Crystal record: CsRbIn2BrCl5 (Imm2)

This crystal was modelled from Cs2Tl2BrCl5 (I4mm; itself made from CsTlCl3 by substitution) by replacing 50% of the Cs by Rb in an ordered pattern, then replacing Tl by In.

PBEsol: plane-wave DFT (VASP), gave the structure
HSE06@PBE: hybrid DFT (GPAW), at the PBEsol geometry
PET-OMat-S+D3(BJ): machine-learned potential, relaxed for itself

Computing times, on virtual CPUs of a shared server
Method | k-points | One run
PBEsol (VASP) | 4×4×4 | not given
TPSS (VASP) | 4×4×4 | not given
HSE06@PBE (GPAW) | 2×2×2 | 94 s on 2 CPUs
PET-OMat-S+D3(BJ) | n/a | under 1 s on 1 CPU
One run is the wall time to compute the 10-atom cell from scratch, at fixed geometry with those k-points, plus any analysis of its bands, orbitals and charges, which differs between methods.

A machine-learned potential finds that this structure, once disturbed, distorts and gains at least 10 meV per atom. The formation energy's elemental references include the Br2 molecule.

The crystal is orthorhombic (Imm2). Its primitive cell in fractional coordinates:
a, b, c = 7.799, 7.799, 7.799 Å; α, β, γ = 121.6°, 120.26°, 88.4°
Cl 0.7595 0.7511 0.5341
Cl 0.7643 0.7643 0
Cl 0.217 0.7511 0.9916
Cl 0.7595 0.2255 0.0084
Cl 0.217 0.2255 0.4659
Br 0.2315 0.2315 0
Rb 0.7931 0.2931 0.5
Cs 0.259 0.759 0.5
In 0.5066 0.5066 0
In 0.9923 0.9923 0

Property | PBEsol | HSE06@PBE | PET-OMat-S+D3(BJ)
Band gap (eV) | 1.07 | 1.74 | n/a
Formation energy (eV/atom) | −1.445 | n/a | −1.666
Volume per atom (Å³) | 33.05 | n/a | 33.90
Harmonic-mean electron mass (m_e) | 0.278 | n/a | n/a

In PBEsol the gap is indirect; the valence edge is mainly In s and Cl p.

At 0 K, PET-OMat-S+D3(BJ) finds it unstable, with imaginary vibration at the zone centre (down to 33i cm⁻¹).